TaNb2CN2 (P-6m2)

The starting structure is that of NbN (P-6m2), with 1/3 of the N replaced by C and 1/3 of the Nb replaced by Ta in one ordered arrangement.

How was it computed?
We optimised the atoms and lattice with plane-wave PBEsol in Quantum ESPRESSO, keeping the symmetry. For comparison we relaxed it with the machine-learned potential PET-MAD-S 1.6.

Computing times, on virtual CPUs of a shared server
Method | k-points | One run
PBEsol (Quantum ESPRESSO) | 15×15×5 | 95 s on 2 CPUs
r2SCAN (VASP) | 15×15×5 | not given
PET-MAD-S 1.6 | n/a | under 1 s on 1 CPU
One run is the wall time to compute the 6-atom cell from scratch, at fixed geometry with those k-points, plus any analysis of its bands, orbitals and charges, which differs between methods.

The density of states is a broadened average over interpolated bands, and can be 20% or more from the value at the Fermi level itself. The formation energy's elemental references include diamond-cubic C.

Where are the atoms?
{"space_group": "P-6m2 (No. 187)", "abc_angstrom": [2.961, 2.961, 8.559], "angles": [90, 90, 120], "sites": [["C", "1e", 0.6667, 0.3333, 0], ["N", "2i", 0.6667, 0.3333, 0.3377], ["Nb", "2g", 0, 0, 0.1651], ["Ta", "1b", 0, 0, 0.5]]}

What does the calculation predict?
Formation energy (eV/atom): PBEsol gives −1.018, PET-MAD-S 1.6 gives −1.085
Volume per atom (Å³): PBEsol gives 10.83, PET-MAD-S 1.6 gives 11.10
Bulk modulus (GPa): PET-MAD-S 1.6 gives 267
Density of states at E_F (states/eV per atom): PBEsol gives 0.40

It has no band gap in PBEsol, and the states at the Fermi level are mainly Nb d and Ta d.

What is known of its stability?
At 0 K, PET-MAD-S 1.6 finds no imaginary vibration in a supercell of 24 atoms.